Crystal record: C4H3P3 (Pc)

C4H3P3 was modelled from C4H3N3 (Pc) by replacing N by P.

Method
VASP relaxed the cell in HSE06+D3, with PBE PAW potentials (H, C, P), a 520 eV cutoff, Gaussian smearing of 0.02 eV, 25% exact exchange screened at 0.2 1/Å, and energies, forces and stresses corrected to twice the k-points along each axis by r2SCAN's change. A copy was also relaxed with r2SCAN+D3(BJ) (our DFT code).

Computing times, on virtual CPUs of a shared AMD EPYC server
Method | k-points | One run
HSE06+D3 (VASP) | 3×4×2 | not given
r2SCAN+D3(BJ) (our DFT code) | 4×5×2 | 86 s on 1 CPU
SCAN+rVV10 (VASP) | 4×5×2 | not given
r2SCAN+D4 (our DFT code) | 4×5×2 | 37 s on 1 CPU
DD-RSH-CAM (VASP) | 2×3×1 | not given
One run is the wall time to compute the 20-atom cell from scratch, at fixed geometry with those k-points, plus any analysis of its bands, orbitals and charges, which differs between methods. One run of DD-RSH-CAM (VASP) leaves out the run for its permittivity. Semilocal runs correct the energies, forces and stresses of HSE06+D3 (VASP) for a coarse k-mesh, and a single run's time leaves them out.

An atom moved by 1.2 Å as the cell relaxed, so its bonds may not be those that it was built with. The cell's proportions changed by 23% as it relaxed. The formation energy's elemental references include diamond-cubic C and orthorhombic P. HSE06+D3 (VASP): In tests on layered crystals, this functional mostly had a layer's own lattice within 1%, but put the layers 2 to 3% too far apart. The HSE06+D3 k-mesh is coarse, which can put its gap about 0.05 eV off.

Structure
The crystal is monoclinic (Pc). Its primitive cell in extended XYZ format, in Å:
20
Lattice="-0.5521 0 -6 0 4.2376 0 13.1358 0 -0.6718" pbc="T T T"
H 2.471 3.984 -5.796
H 9.038 0.254 -6.132
H 1.225 0.331 -3.147
H 7.793 3.907 -3.483
H 0.761 2.457 -1.228
H 7.329 1.781 -1.564
C 11.617 0.598 -3.9
C 5.049 3.639 -3.565
C 12.481 4.214 -4.817
C 5.913 0.024 -4.481
C 0.704 4.151 -4
C 7.272 0.086 -4.336
C 0.695 2.997 -0.291
C 7.263 1.241 -0.627
P 10.646 1.299 -2.926
P 4.078 2.938 -2.59
P 1.507 3.143 -5.195
P 8.075 1.094 -5.531
P 11.799 3.45 -6.315
P 5.231 0.788 -5.979

Stability
In r2SCAN+D3(BJ) it is unstable against its elements.

Properties
Method | Band gap (eV) | Formation energy (eV/atom) | Volume per atom (Å³) | Harmonic-mean electron mass (m_e)
HSE06+D3 | 2.75 | n/a | 16.78 | n/a
r2SCAN+D3(BJ) | 1.76 | 0.382 | 15.32 | 0.879

In HSE06+D3 the gap is indirect; the conduction edge is mainly C p and P p. The hybrid DD-RSH-CAM in the program VASP disagrees on the band gap, giving 3.67 eV. The machine-learned potential SevenNet-l3i5+D3(BJ) has no result, as it relaxes the crystal to another structure.